Relaxed structures: W3CrO12

In W3CrO12, every Cr atom was replaced by S or Te. Each began in the structure of W3CrO12, and the atoms and the lattice relaxed within its symmetry.

W3CrO12 (Pmmm), unstable to distortion according to a learned potential, relaxed in PBE (Quantum ESPRESSO):
{"group": "Pmmm", "cell": {"a": 3.792, "b": 5.326, "c": 10.657}, "sites": [["Cr", "1c", 0, 0, 0.5], ["O", "1b", 0.5, 0, 0], ["O", "1d", 0.5, 0, 0.5], ["O", "2t", 0.5, 0.5, 0.2593], ["O", "4u", 0, 0.2419, 0.3807], ["O", "4u", 0, 0.2514, 0.1276], ["W", "1a", 0, 0, 0], ["W", "2r", 0, 0.5, 0.2572]]}

W3TeO12 (Pmmm), unstable to distortion according to a learned potential, relaxed in PBE (Quantum ESPRESSO):
{"group": "Pmmm", "cell": {"a": 3.824, "b": 5.407, "c": 10.804}, "sites": [["O", "1b", 0.5, 0, 0], ["O", "1d", 0.5, 0, 0.5], ["O", "2t", 0.5, 0.5, 0.2464], ["O", "4u", 0, 0.2505, 0.1248], ["O", "4u", 0, 0.2511, 0.374], ["Te", "1c", 0, 0, 0.5], ["W", "1a", 0, 0, 0], ["W", "2r", 0, 0.5, 0.2493]]}
